Relaxed structures from a DFT study of Cr on Be's site in BeO (P63mc)

They can include metastable forms and reference structures, such as a clean host or a free molecule. Learned potentials proposed many of the starting structures, and made any amorphous part.

A periodic cell (Be51CrO52, charge +4), relaxed in r2SCAN:
104
Lattice="6.7271 6.991 0 -2.6908 9.3213 0 4.0363 2.3303 8.741" pbc="T T T"
Be 0.015 6.199 0.004
Be 2.697 6.235 0.004
Be 1.324 8.537 0.004
Be 2.683 10.895 0.002
Be 1.369 13.202 0.001
Be 4.023 13.186 0.001
Be 1.51 4.002 0.057
Be 5.357 6.023 0.056
Be -1.325 8.338 0.058
Be 3.849 8.628 0.057
Be 0.181 10.95 0.057
Be 5.228 10.992 0.056
O 0.002 6.21 1.648
O -1.341 8.536 1.646
O 1.339 8.544 1.648
O 4.027 8.546 1.647
O 6.729 8.547 1.555
O 5.381 10.884 1.647
O 4.032 13.213 1.649
O 1.35 3.89 1.651
O 4.03 3.875 1.657
O 2.695 6.219 1.652
O 5.372 6.21 1.651
O 0.008 10.871 1.652
O 2.702 10.874 1.65
Be 2.701 3.107 2.213
Be 4.003 5.411 2.194
Be 1.352 5.482 2.199
Be 0.03 7.737 2.209
Be 2.649 7.762 2.204
Be 1.392 10.08 2.199
Be 4.029 10.108 2.22
Be 2.698 12.424 2.184
Be 5.374 12.473 2.203
Be 4.036 14.744 2.215
Be 5.19 7.664 2.268
Be -1.159 9.983 2.268
Be 6.724 10.316 2.267
O 1.341 5.441 3.828
O 4.037 5.441 3.849
O 0 7.767 3.836
O 2.691 7.771 3.831
O 5.381 7.767 3.819
O 8.075 7.763 3.821
O 1.345 10.091 3.828
O 4.038 10.095 3.837
O 6.725 10.104 3.82
O 5.386 12.427 3.831
O 4.043 14.76 3.833
O 2.689 3.105 3.854
O 2.694 12.426 3.851
Be 4.042 3.884 4.27
Be 2.665 6.234 4.343
Be 2.69 10.846 4.341
Be 4.064 13.212 4.34
Be 1.331 3.908 4.356
Be 5.411 6.215 4.354
Be 1.342 8.538 4.376
Be 6.728 8.548 4.365
Be 4.022 8.553 4.386
Be 0.012 10.851 4.355
Be 5.362 10.884 4.386
Be 6.723 13.211 4.376
Be 5.389 15.516 4.388
O 4.036 3.885 6.047
O 2.684 6.219 6.011
O 5.393 6.218 6.01
O 1.345 8.547 6.023
O 4.038 8.541 6.021
O 6.73 8.547 6.005
O 9.416 8.537 6.011
O 2.688 10.865 6.011
O 5.378 10.875 6.021
O 8.065 10.881 6.011
O 4.045 13.209 6.011
O 6.73 13.206 6.023
O 5.38 15.535 6.024
Be 2.651 3.086 6.278
Be 4.036 5.484 6.271
Be 2.73 12.405 6.259
Be 2.688 7.784 6.537
Be 5.386 7.785 6.535
Be 8.058 7.758 6.536
Be 1.344 10.081 6.531
Be 4.047 10.087 6.539
Be 6.71 10.092 6.535
Be 5.399 12.423 6.537
Be 8.059 12.441 6.531
Be 4.052 14.761 6.534
Be 6.73 14.758 6.542
O 6.731 5.435 8.214
O 4.04 5.483 8.211
O 2.69 7.775 8.204
O 5.393 7.773 8.2
O 8.066 7.763 8.204
O 4.036 10.086 8.201
O 6.718 10.1 8.198
O 9.378 10.075 8.213
O 2.73 12.41 8.212
O 5.389 12.424 8.205
O 8.075 12.43 8.212
O 6.727 14.758 8.208
O 8.068 17.089 8.212
Cr 4.034 3.884 8.641

A periodic cell (Be51CrO52, charge +4, atomic moments summing to 1.8 μB), relaxed in r2SCAN:
104
Lattice="6.7271 6.991 0 -2.6908 9.3213 0 4.0363 2.3303 8.741" pbc="T T T"
Be 1.468 3.978 0.045
Be 5.349 6.048 0.048
Be 0.017 6.205 0.001
Be 2.693 6.228 0.005
Be -1.322 8.385 0.04
Be 1.33 8.54 0.001
Be 3.876 8.609 0.044
Be 0.14 10.926 0.046
Be 2.691 10.891 0.002
Be 5.272 10.976 0.038
Be 1.357 13.196 0.005
Be 4.027 13.194 0.002
O 0.003 6.215 1.644
O -1.345 8.537 1.638
O 1.34 8.545 1.644
O 4.026 8.55 1.646
O 6.732 8.552 1.563
O 2.696 10.876 1.648
O 5.38 10.886 1.639
O 4.032 13.209 1.647
O 1.354 3.891 1.653
O 4.033 3.88 1.659
O 2.694 6.219 1.653
O 5.373 6.207 1.652
O 0.005 10.877 1.653
Be 2.698 3.112 2.203
Be 4.01 5.423 2.195
Be 1.345 5.464 2.193
Be 5.261 7.704 2.23
Be 0.01 7.757 2.194
Be 2.66 7.766 2.196
Be -1.254 10.036 2.214
Be 1.362 10.092 2.191
Be 4.027 10.114 2.202
Be 6.723 10.213 2.213
Be 2.689 12.431 2.184
Be 5.376 12.457 2.191
Be 4.034 14.748 2.2
O 1.345 5.442 3.829
O -0.002 7.768 3.829
O 2.692 7.772 3.83
O 5.386 7.769 3.813
O 8.068 7.764 3.81
O 1.344 10.092 3.826
O 4.039 10.099 3.829
O 6.728 10.096 3.811
O 5.384 12.429 3.826
O 4.039 14.757 3.828
O 2.696 3.108 3.86
O 4.038 5.431 3.854
O 2.688 12.428 3.852
Be 4.045 3.881 4.306
Be 1.337 3.894 4.352
Be 2.686 6.22 4.359
Be 5.405 6.211 4.361
Be 1.356 8.533 4.38
Be 4.043 8.541 4.38
Be 6.733 8.542 4.369
Be 0.006 10.85 4.353
Be 2.7 10.85 4.359
Be 5.388 10.87 4.378
Be 4.062 13.205 4.359
Be 6.741 13.2 4.38
Be 5.39 15.522 4.38
O 2.687 6.224 6.008
O 5.397 6.222 6.006
O 1.346 8.545 6.017
O 4.044 8.54 6.012
O 6.733 8.549 6.006
O 9.412 8.532 6.007
O 2.691 10.861 6.007
O 5.381 10.875 6.011
O 8.061 10.88 6.007
O 4.048 13.207 6.008
O 6.733 13.204 6.017
O 5.383 15.533 6.015
O 4.031 3.88 6.144
Be 2.631 3.074 6.344
Be 4.04 5.513 6.405
Be 2.75 12.393 6.399
Be 2.683 7.788 6.547
Be 5.391 7.785 6.547
Be 8.055 7.755 6.548
Be 1.338 10.088 6.541
Be 4.04 10.09 6.545
Be 6.707 10.096 6.547
Be 8.063 12.442 6.542
Be 4.049 14.766 6.544
Be 5.394 12.432 6.55
Be 6.721 14.765 6.555
O 6.731 5.433 8.21
O 4.068 5.54 8.168
O 2.689 7.782 8.2
O 5.394 7.779 8.2
O 8.06 7.753 8.204
O 9.307 10.038 8.219
O 4.037 10.088 8.195
O 6.709 10.101 8.199
O 2.792 12.404 8.171
O 5.399 12.427 8.203
O 8.085 12.43 8.207
O 6.728 14.76 8.206
O 8.067 17.097 8.207
Cr 4.008 3.867 8.558

A periodic cell (Be51CrO52, charge +2, atomic moments summing to 1.9 μB), relaxed in r2SCAN:
104
Lattice="6.7271 6.991 0 -2.6908 9.3213 0 4.0363 2.3303 8.741" pbc="T T T"
Be 1.436 3.97 0.033
Be 5.341 6.096 0.034
Be 0.009 6.209 0.003
Be 2.691 6.225 0.004
Be -1.315 8.423 0.033
Be 1.335 8.537 0.003
Be 3.915 8.578 0.032
Be 0.122 10.9 0.034
Be 2.698 10.886 0.003
Be 5.301 10.967 0.033
Be 1.352 13.194 0.002
Be 4.024 13.204 0.003
O 0.002 6.214 1.647
O -1.343 8.538 1.645
O 1.344 8.543 1.647
O 4.029 8.547 1.645
O 6.727 8.544 1.619
O 5.381 10.883 1.645
O 1.353 3.888 1.65
O 4.034 3.88 1.656
O 2.693 6.216 1.652
O 5.373 6.207 1.65
O 0.009 10.875 1.651
O 2.697 10.877 1.651
O 4.032 13.208 1.651
Be 2.699 3.108 2.196
Be 4.021 5.429 2.192
Be 1.346 5.455 2.193
Be 5.326 7.739 2.205
Be 0.013 7.758 2.196
Be 2.676 7.765 2.194
Be -1.293 10.064 2.205
Be 1.363 10.087 2.192
Be 4.032 10.104 2.198
Be 6.726 10.161 2.205
Be 2.694 12.427 2.185
Be 5.383 12.446 2.194
Be 4.037 14.75 2.196
O 1.344 5.439 3.83
O 0.001 7.767 3.834
O 2.691 7.769 3.832
O 5.383 7.768 3.818
O 8.072 7.767 3.819
O 1.346 10.094 3.829
O 4.038 10.097 3.83
O 6.727 10.097 3.819
O 5.383 12.428 3.831
O 4.04 14.759 3.829
O 2.698 3.11 3.855
O 4.036 5.429 3.856
O 2.684 12.432 3.856
Be 4.038 3.883 4.304
Be 1.333 3.896 4.354
Be 2.676 6.226 4.355
Be 5.398 6.219 4.354
Be 1.343 8.542 4.367
Be 4.032 8.546 4.367
Be 6.728 8.546 4.362
Be 0.003 10.858 4.354
Be 2.691 10.857 4.353
Be 5.375 10.878 4.366
Be 4.052 13.211 4.353
Be 6.726 13.209 4.367
Be 5.386 15.528 4.367
O 2.684 6.227 6.007
O 5.395 6.224 6.004
O 4.039 8.54 6.015
O 6.73 8.548 6.009
O 9.41 8.531 6.004
O 1.342 8.55 6.019
O 2.693 10.861 6.006
O 5.378 10.876 6.015
O 8.058 10.88 6.004
O 4.051 13.207 6.006
O 6.733 13.207 6.019
O 5.38 15.531 6.017
O 4.036 3.884 6.197
Be 2.612 3.063 6.446
Be 4.038 5.527 6.447
Be 2.768 12.384 6.446
Be 2.683 7.788 6.541
Be 5.39 7.784 6.54
Be 8.059 7.75 6.54
Be 1.342 10.089 6.537
Be 4.046 10.083 6.54
Be 6.708 10.097 6.54
Be 5.404 12.426 6.541
Be 8.067 12.437 6.537
Be 4.047 14.759 6.537
Be 6.728 14.759 6.546
O 6.721 5.425 8.209
O 4.041 5.601 8.167
O 8.056 7.745 8.203
O 2.68 7.792 8.203
O 5.395 7.783 8.201
O 9.273 10.016 8.166
O 4.043 10.079 8.199
O 6.706 10.098 8.199
O 2.832 12.348 8.167
O 5.41 12.425 8.204
O 8.088 12.426 8.207
O 6.727 14.759 8.207
O 8.065 17.103 8.209
Cr 4.034 3.882 8.523

A periodic cell (Be51CrO52, atomic moments summing to 3.4 μB), relaxed in r2SCAN:
104
Lattice="6.7271 6.991 0 -2.6908 9.3213 0 4.0363 2.3303 8.741" pbc="T T T"
Be 1.374 3.95 0.001
Be 5.317 6.156 0.002
Be -1.302 8.484 -0.001
Be 0.079 10.851 0.002
Be 2.721 10.878 0.002
Be 5.361 10.957 0.001
Be 1.331 13.177 0.001
Be 4.017 13.23 0.001
O 1.353 3.889 1.657
O 4.031 3.875 1.661
O 0 6.21 1.65
O 2.695 6.216 1.658
O 5.368 6.206 1.658
O -1.344 8.538 1.651
O 1.34 8.546 1.651
O 4.028 8.548 1.651
O 0.009 10.872 1.658
O 2.7 10.879 1.659
O 5.381 10.886 1.652
O 4.026 13.212 1.657
O 6.725 8.544 1.768
Be 2.691 3.103 2.194
Be 1.345 5.443 2.186
Be 4.029 5.428 2.195
Be 0.002 7.764 2.185
Be 2.686 7.769 2.185
Be 5.362 7.76 2.204
Be -1.332 10.087 2.204
Be 1.353 10.094 2.185
Be 4.043 10.099 2.185
Be 6.727 10.117 2.204
Be 2.686 12.43 2.193
Be 5.38 12.437 2.185
Be 4.033 14.764 2.185
O 1.346 5.441 3.83
O -0.001 7.764 3.833
O 2.687 7.773 3.832
O 5.374 7.765 3.846
O 8.078 7.76 3.845
O 1.348 10.096 3.829
O 4.04 10.096 3.833
O 6.724 10.109 3.846
O 5.381 12.431 3.831
O 4.037 14.761 3.83
O 2.697 3.11 3.863
O 4.034 5.423 3.862
O 2.68 12.432 3.86
Be 1.335 3.893 4.369
Be 4.034 3.881 4.399
Be 2.682 6.224 4.363
Be 5.389 6.218 4.367
Be 1.34 8.545 4.366
Be 4.034 8.542 4.372
Be 6.729 8.548 4.368
Be 0 10.862 4.368
Be 2.692 10.862 4.362
Be 5.377 10.88 4.373
Be 4.044 13.211 4.361
Be 6.728 13.206 4.366
Be 5.383 15.531 4.371
O 2.675 6.238 5.998
O 5.405 6.227 6
O 4.037 8.537 6.018
O 9.408 8.521 6.001
O 1.335 8.551 6.014
O 6.732 8.551 6.019
O 2.692 10.847 5.998
O 5.369 10.88 6.02
O 8.05 10.889 6.003
O 4.063 13.209 5.996
O 6.737 13.211 6.014
O 5.379 15.522 6.017
O 4.036 3.884 6.193
Be 4.037 5.55 6.538
Be 9.32 10.044 6.54
Be 2.788 12.371 6.535
Be 8.061 7.744 6.555
Be 2.676 7.79 6.556
Be 5.393 7.781 6.556
Be 1.338 10.099 6.551
Be 4.04 10.08 6.557
Be 6.707 10.103 6.554
Be 5.406 12.432 6.556
Be 8.076 12.436 6.551
Be 4.038 14.751 6.553
Be 6.726 14.759 6.555
O 4.035 5.786 8.13
O 9.114 9.925 8.131
O 2.994 12.251 8.127
O 6.717 5.414 8.205
O 8.032 7.702 8.205
O 2.652 7.832 8.204
O 5.411 7.81 8.203
O 4.058 10.051 8.201
O 6.674 10.101 8.2
O 5.456 12.428 8.206
O 8.097 12.432 8.202
O 6.727 14.758 8.209
O 8.056 17.109 8.204
Cr 4.036 3.88 8.566
Be 4.044 8.539 8.736
Be 6.727 8.555 8.739
Be 5.372 10.869 8.737
Be 7.996 10.867 8.74

A periodic cell (Be51CrO52, charge -2, atomic moments summing to 3.3 μB), relaxed in r2SCAN:
104
Lattice="6.7271 6.991 0 -2.6908 9.3213 0 4.0363 2.3303 8.741" pbc="T T T"
Cr 0.074 1.616 0.096
Be 1.312 3.55 0.077
Be -0.373 11.048 0.104
O -0.001 6.218 1.65
O 1.345 8.543 1.645
O -1.339 8.55 1.648
O 2.711 10.877 1.65
O 4.033 13.218 1.649
O 1.356 3.919 1.736
O 4.039 3.879 1.652
O 2.7 6.223 1.653
O 5.371 6.216 1.656
O 4.033 8.543 1.651
O 0.032 10.87 1.73
O 5.39 10.888 1.651
O 6.688 8.527 2.039
Be 2.687 3.106 2.21
Be 4.032 5.431 2.174
Be 1.349 5.451 2.173
Be 0.002 7.772 2.166
Be 2.688 7.774 2.164
Be -1.34 10.112 2.239
Be 1.358 10.096 2.162
Be 4.056 10.097 2.169
Be 6.74 10.103 2.243
Be 2.692 12.427 2.173
Be 5.389 12.434 2.172
Be 4.039 14.778 2.169
Be 5.35 7.756 2.258
O 4.032 5.43 3.829
O 1.341 5.457 3.83
O 0.003 7.766 3.824
O 2.686 7.778 3.82
O 1.361 10.088 3.824
O 4.051 10.092 3.825
O 2.694 12.426 3.825
O 5.383 12.434 3.823
O 4.042 14.768 3.817
O 2.695 3.109 3.861
O 5.334 7.744 3.903
O 8.103 7.749 3.898
O 6.723 10.138 3.905
Be 2.678 6.227 4.345
Be 2.699 10.857 4.344
Be 1.341 3.905 4.38
Be 4.036 3.881 4.38
Be 5.383 6.207 4.379
Be 1.345 8.545 4.362
Be 4.025 8.54 4.395
Be 6.723 8.544 4.365
Be 0.015 10.864 4.376
Be 5.379 10.886 4.392
Be 4.047 13.214 4.352
Be 6.726 13.21 4.369
Be 5.394 15.534 4.378
O 4.04 3.885 6.018
O 2.659 6.239 5.957
O 5.411 6.21 5.987
O 1.341 8.545 6.006
O 4.029 8.534 6.028
O 6.736 8.547 6.024
O 9.429 8.53 6.001
O 2.692 10.833 5.959
O 5.364 10.874 6.024
O 8.059 10.897 6.004
O 4.06 13.215 5.966
O 6.727 13.214 6.006
O 5.402 15.533 6.005
Be 2.66 3.093 6.545
Be 4.028 5.496 6.505
Be 1.349 10.1 6.543
Be 2.743 12.391 6.504
Be 8.071 12.439 6.547
Be 4.057 14.755 6.543
Be 2.685 7.772 6.561
Be 5.393 7.75 6.6
Be 8.075 7.763 6.558
Be 4.035 10.085 6.57
Be 6.719 10.1 6.566
Be 5.378 12.433 6.602
Be 6.73 14.756 6.556
O 3.961 5.764 8.019
O 2.934 12.213 8.022
O 6.818 5.469 8.137
O 9.194 9.972 8.098
O 8.068 7.73 8.203
O 2.648 7.831 8.203
O 5.409 7.811 8.202
O 4.057 10.04 8.205
O 6.697 10.095 8.204
O 5.484 12.394 8.185
O 8.085 12.439 8.19
O 6.747 14.761 8.201
O 8.061 17.095 8.191
Be 4.072 8.511 8.719
Be 6.713 8.531 8.719
Be 9.389 8.548 8.719
Be 2.726 10.845 8.708
Be 5.373 10.898 8.711
Be 8.052 10.863 8.713
Be 6.719 13.19 8.72
Be 9.404 13.255 8.71
Be 5.388 15.523 8.722
Be 8.062 15.56 8.731

A periodic cell (Be51CrO52, charge -4, atomic moments summing to 1.7 μB), relaxed in r2SCAN:
104
Lattice="6.7271 6.991 0 -2.6908 9.3213 0 4.0363 2.3303 8.741" pbc="T T T"
Cr 0.145 1.473 0.144
Be 1.295 3.409 0.126
Be 5.796 6.52 0.14
Be -1.583 8.845 0.118
Be -0.406 10.954 0.129
O 1.362 3.898 1.743
O 4.041 3.88 1.66
O 0.021 6.191 1.664
O 2.7 6.214 1.662
O 5.367 6.203 1.735
O 1.363 8.525 1.668
O 4.021 8.538 1.654
O 2.733 10.866 1.662
O 5.388 10.901 1.653
O 4.029 13.204 1.659
O -1.288 8.425 1.785
Be -1.403 10.13 1.822
O 0.133 10.883 1.778
O 6.597 8.622 2.064
Be 2.703 3.079 2.215
Be 1.361 5.433 2.163
Be 4.038 5.428 2.159
Be 0.027 7.74 2.202
Be 2.693 7.76 2.167
Be 1.378 10.073 2.191
Be 4.07 10.088 2.168
Be 2.689 12.423 2.163
Be 5.393 12.443 2.163
Be 4.058 14.774 2.211
Be 5.348 7.758 2.269
Be 6.727 10.136 2.268
O 4.024 5.428 3.838
O 1.35 5.455 3.839
O 2.695 7.768 3.834
O 1.368 10.064 3.843
O 4.06 10.087 3.822
O 2.692 12.42 3.82
O 5.39 12.434 3.817
O 4.029 14.763 3.849
O 2.688 3.111 3.867
O 0.027 7.748 3.869
O 5.325 7.74 3.93
O 8.081 7.759 3.949
O 6.721 10.165 3.927
Be 2.696 10.838 4.333
Be 4.059 13.224 4.333
Be 1.342 3.905 4.389
Be 4.022 3.883 4.362
Be 2.685 6.22 4.362
Be 5.378 6.206 4.397
Be 1.349 8.532 4.384
Be 4.03 8.539 4.414
Be 6.742 8.537 4.355
Be -0.018 10.844 4.364
Be 5.376 10.89 4.407
Be 6.731 13.206 4.386
Be 5.393 15.563 4.37
O 2.684 10.818 5.919
O 4.085 13.232 5.916
O 4.026 3.895 5.976
O 2.664 6.234 5.981
O 5.399 6.208 6.011
O 1.34 8.528 6.016
O 4.015 8.542 6.037
O 9.432 8.537 6.005
O 6.717 8.562 6.031
O 5.352 10.886 6.029
O 8.049 10.907 6.004
O 6.727 13.204 6.022
O 5.399 15.523 6.021
Be 2.738 12.404 6.373
Be 2.657 3.093 6.54
Be 4.031 5.472 6.538
Be 2.684 7.776 6.58
Be 5.388 7.765 6.622
Be 8.072 7.772 6.602
Be 1.343 10.1 6.558
Be 4.008 10.11 6.624
Be 6.706 10.098 6.578
Be 5.358 12.432 6.617
Be 8.068 12.435 6.566
Be 4.054 14.75 6.564
Be 6.718 14.757 6.571
O 2.964 12.282 7.82
O 3.963 5.683 8.064
O 9.173 10.034 8.068
O 6.788 5.424 8.159
O 7.988 7.703 8.182
O 2.656 7.808 8.212
O 5.377 7.836 8.2
O 4.075 10.062 8.211
O 6.694 10.1 8.209
O 5.487 12.383 8.197
O 8.079 12.447 8.203
O 6.733 14.748 8.212
O 8.066 17.03 8.153
Be 6.723 8.509 8.699
Be 4.066 8.561 8.721
Be 5.345 10.879 8.719
Be 8.04 10.862 8.71
Be 6.71 13.191 8.733
Be 9.418 13.241 8.718
Be 5.359 15.549 8.711
Be 8.061 15.565 8.729

A periodic cell (Be51CrO52, charge -4, atomic moments summing to 3.2 μB), relaxed in r2SCAN:
104
Lattice="6.7271 6.991 0 -2.6908 9.3213 0 4.0363 2.3303 8.741" pbc="T T T"
Be 4.098 8.586 0.007
Be 1.197 3.454 0.081
Be 5.524 10.424 0.109
Be -0.426 11.052 0.136
O 1.384 3.945 1.719
O 4.035 3.877 1.659
O -0.002 6.226 1.654
O 2.698 6.239 1.66
O 5.355 6.204 1.664
O -1.326 8.531 1.662
O 1.34 8.552 1.656
O 4.004 8.553 1.698
Be 6.719 9.926 1.714
O 0.024 10.872 1.737
O 2.7 10.884 1.663
O 5.332 10.945 1.723
O 4.021 13.236 1.663
Be 2.659 3.12 2.209
Be 1.332 5.441 2.16
Be 4.015 5.432 2.172
Be 0.01 7.758 2.171
Be 2.678 7.782 2.178
Be 1.359 10.104 2.162
Be 4.064 10.118 2.205
Be 2.695 12.432 2.17
Be 5.388 12.435 2.174
Be 4.035 14.781 2.167
Be 5.343 7.762 2.256
O 6.723 8.447 2.258
Be -1.323 10.082 2.264
O 4.022 5.422 3.822
O 1.332 5.457 3.822
O 0.009 7.757 3.836
O 2.663 7.782 3.828
O 1.376 10.093 3.829
O 2.699 12.429 3.826
O 5.379 12.456 3.847
O 4.049 14.773 3.811
O 2.693 3.098 3.857
O 5.271 7.721 3.912
O 8.174 7.704 3.929
O 4.039 10.095 3.857
O 6.719 10.149 4.008
Be 6.725 8.571 4.191
Be 2.657 6.228 4.334
Be 1.309 3.892 4.366
Be 4.029 3.878 4.36
Be 5.384 6.212 4.367
Be 1.342 8.546 4.378
Be 4.011 8.539 4.413
Be 0.03 10.858 4.386
Be 2.707 10.861 4.361
Be 5.406 10.878 4.39
Be 4.051 13.218 4.36
Be 6.728 13.201 4.375
Be 5.406 15.521 4.403
O 2.64 6.249 5.919
O 5.453 6.213 5.944
O 4.046 3.888 5.981
O 4.029 8.548 6.027
O 6.753 8.539 6.017
O 9.44 8.532 5.999
O 1.331 8.553 6.008
O 2.688 10.846 5.978
O 8.082 10.913 6.009
O 4.057 13.215 5.977
O 6.727 13.217 6.014
O 5.4 15.516 6.029
O 5.355 10.89 6.053
Be 2.658 3.099 6.526
Be 4.043 5.541 6.457
Be 2.738 12.407 6.515
Be 2.707 7.764 6.626
Be 5.407 7.771 6.605
Be 8.062 7.769 6.55
Be 1.347 10.098 6.559
Be 4.043 10.088 6.589
Be 6.735 10.095 6.552
Be 5.385 12.434 6.618
Be 8.089 12.449 6.555
Be 4.042 14.754 6.564
Be 6.737 14.757 6.572
O 4.013 6.021 7.864
O 2.953 12.216 8.04
O 9.16 9.914 8.067
O 6.777 5.454 8.162
O 8.064 7.715 8.209
O 5.431 7.939 8.177
O 2.651 7.977 8.179
O 4.07 10.09 8.22
O 6.724 10.134 8.213
O 5.5 12.413 8.195
O 8.074 12.462 8.175
O 6.735 14.773 8.211
O 8.045 17.112 8.199
Cr 4.024 3.867 8.706
Be 4.054 8.52 8.697
Be 9.382 8.523 8.727
Be 6.721 8.575 8.714
Be 2.727 10.841 8.722
Be 5.399 10.915 8.709
Be 6.745 13.204 8.726
Be 5.357 15.515 8.731
Be 8.082 15.555 8.736

A periodic cell (Be51CrO52, charge -3, atomic moments summing to 2.5 μB), relaxed in r2SCAN:
104
Lattice="6.7271 6.991 0 -2.6908 9.3213 0 4.0363 2.3303 8.741" pbc="T T T"
Be -1.382 8.703 0.036
Cr 0.195 1.422 0.085
Be 1.306 3.376 0.132
Be -0.34 10.941 0.102
O 5.389 10.897 1.649
O 1.356 3.883 1.73
O 4.044 3.89 1.657
O 0.02 6.192 1.659
O 2.698 6.214 1.655
O 5.371 6.217 1.669
O 1.354 8.528 1.661
O 4.014 8.54 1.651
O 2.729 10.872 1.658
O 4.028 13.205 1.653
O -1.307 8.419 1.754
Be -1.383 10.115 1.815
O 0.128 10.887 1.768
O 6.593 8.598 2.01
Be 2.701 3.083 2.219
Be 1.356 5.422 2.162
Be 4.037 5.436 2.174
Be 0.018 7.741 2.207
Be 2.684 7.765 2.172
Be 1.375 10.079 2.192
Be 4.066 10.093 2.167
Be 2.691 12.423 2.168
Be 5.394 12.438 2.164
Be 4.047 14.77 2.193
Be 5.335 7.764 2.265
Be 6.72 10.115 2.264
O 4.028 5.437 3.83
O 1.35 5.451 3.837
O 2.689 7.773 3.834
O 1.363 10.069 3.839
O 4.06 10.09 3.818
O 2.692 12.426 3.821
O 5.392 12.434 3.814
O 4.024 14.773 3.832
O 2.69 3.114 3.865
O 5.326 7.743 3.913
O 0.019 7.753 3.865
O 8.08 7.764 3.938
O 6.722 10.153 3.918
Be 6.743 8.536 4.348
Be 2.695 10.84 4.322
Be 4.063 13.231 4.322
Be 1.343 3.902 4.389
Be 4.021 3.89 4.361
Be 2.683 6.225 4.361
Be 5.379 6.213 4.396
Be 1.345 8.539 4.382
Be 4.029 8.544 4.405
Be -0.018 10.85 4.354
Be 5.378 10.889 4.399
Be 6.732 13.207 4.381
Be 5.389 15.568 4.359
O 2.684 10.818 5.909
O 4.089 13.244 5.908
O 4.025 3.904 5.981
O 2.667 6.242 5.983
O 5.399 6.218 6.009
O 1.339 8.545 6.024
O 9.433 8.542 6.009
O 4.019 8.554 6.034
O 6.728 8.561 6.032
O 5.353 10.889 6.031
O 8.058 10.905 6.015
O 6.73 13.211 6.021
O 5.4 15.537 6.021
Be 2.742 12.412 6.346
Be 2.665 3.1 6.547
Be 4.034 5.487 6.546
Be 1.35 10.113 6.549
Be 2.687 7.782 6.573
Be 5.387 7.774 6.612
Be 8.073 7.774 6.552
Be 4.01 10.115 6.598
Be 6.709 10.105 6.569
Be 5.362 12.444 6.605
Be 8.072 12.442 6.563
Be 4.053 14.762 6.551
Be 6.723 14.762 6.565
O 2.966 12.256 7.792
O 6.802 5.453 8.15
O 3.973 5.695 8.08
O 9.199 9.995 8.107
O 8.06 7.739 8.207
O 2.658 7.828 8.209
O 5.391 7.875 8.185
O 4.033 10.09 8.227
O 6.697 10.113 8.206
O 5.47 12.406 8.2
O 8.087 12.443 8.203
O 6.744 14.765 8.211
O 8.058 17.102 8.189
Be 6.701 8.538 8.714
Be 4.069 8.554 8.726
Be 9.404 8.558 8.729
Be 5.358 10.898 8.725
Be 8.047 10.867 8.718
Be 6.717 13.196 8.734
Be 9.422 13.254 8.721
Be 5.37 15.526 8.726
Be 8.071 15.577 8.735

A periodic cell (Be51CrO52, charge -3, atomic moments summing to 3.8 μB), relaxed in r2SCAN:
104
Lattice="6.7271 6.991 0 -2.6908 9.3213 0 4.0363 2.3303 8.741" pbc="T T T"
Cr -0.019 1.546 0.004
Be 1.275 3.427 0.13
Be -0.444 11.032 0.135
O 1.347 8.538 1.648
O 1.366 3.929 1.744
O 4.041 3.878 1.655
O 0.005 6.215 1.653
O 2.702 6.227 1.653
O 5.361 6.207 1.668
O -1.328 8.525 1.662
O 4.017 8.545 1.66
O 0.064 10.868 1.742
O 2.72 10.879 1.653
O 5.382 10.907 1.664
O 4.031 13.221 1.651
Be 2.688 3.099 2.208
Be 4.029 5.429 2.175
Be 1.353 5.452 2.168
Be 0.005 7.768 2.169
Be 2.684 7.774 2.168
O 6.664 8.535 2.215
Be -1.361 10.13 2.164
Be 1.369 10.091 2.162
Be 4.063 10.098 2.173
Be 6.74 10.096 2.215
Be 2.694 12.428 2.172
Be 5.39 12.442 2.174
Be 4.039 14.785 2.171
Be 5.343 7.757 2.263
O 4.025 5.423 3.83
O 1.345 5.466 3.83
O 0.008 7.762 3.831
O 2.676 7.778 3.825
O 1.373 10.083 3.825
O 4.056 10.093 3.829
O 2.698 12.426 3.822
O 5.382 12.447 3.824
O 4.04 14.774 3.817
O 2.694 3.106 3.861
O 5.286 7.721 3.929
O 8.134 7.732 3.9
O 6.724 10.184 3.918
Be 2.679 6.228 4.348
Be 6.723 8.545 4.256
Be 2.704 10.854 4.343
Be 4.05 13.225 4.349
Be 1.34 3.914 4.377
Be 4.035 3.879 4.371
Be 5.377 6.204 4.389
Be 1.343 8.543 4.367
Be 4.015 8.539 4.408
Be 0.017 10.854 4.367
Be 5.382 10.895 4.397
Be 6.729 13.212 4.372
Be 5.397 15.539 4.38
O 2.688 10.831 5.948
O 4.045 3.885 5.993
O 2.662 6.24 5.956
O 5.419 6.208 5.989
O 1.34 8.541 6.01
O 4.02 8.543 6.034
O 9.435 8.528 5.994
O 6.741 8.554 5.998
O 5.359 10.878 6.028
O 8.062 10.908 5.998
O 4.071 13.225 5.952
O 6.73 13.216 6.006
O 5.402 15.529 6.015
Be 2.66 3.093 6.522
Be 4.041 5.5 6.515
Be 8.068 7.771 6.547
Be 1.35 10.1 6.541
Be 2.757 12.396 6.495
Be 8.076 12.443 6.549
Be 2.689 7.769 6.574
Be 5.403 7.763 6.597
Be 4.029 10.094 6.586
Be 6.721 10.095 6.557
Be 5.377 12.433 6.614
Be 4.051 14.754 6.562
Be 6.728 14.756 6.561
O 3.979 5.82 8.009
O 3.032 12.187 7.976
O 9.149 9.952 8.063
O 6.806 5.455 8.154
O 8.068 7.723 8.2
O 2.641 7.837 8.21
O 5.417 7.869 8.179
O 4.052 10.035 8.216
O 6.702 10.104 8.202
O 5.53 12.381 8.181
O 8.096 12.45 8.187
O 6.744 14.762 8.205
O 8.06 17.087 8.182
Be 4.079 8.512 8.714
Be 6.716 8.539 8.709
Be 9.403 8.553 8.726
Be 2.712 10.876 8.718
Be 5.374 10.897 8.704
Be 8.057 10.876 8.717
Be 6.731 13.191 8.721
Be 9.421 13.246 8.724
Be 5.373 15.518 8.723
Be 8.062 15.564 8.732
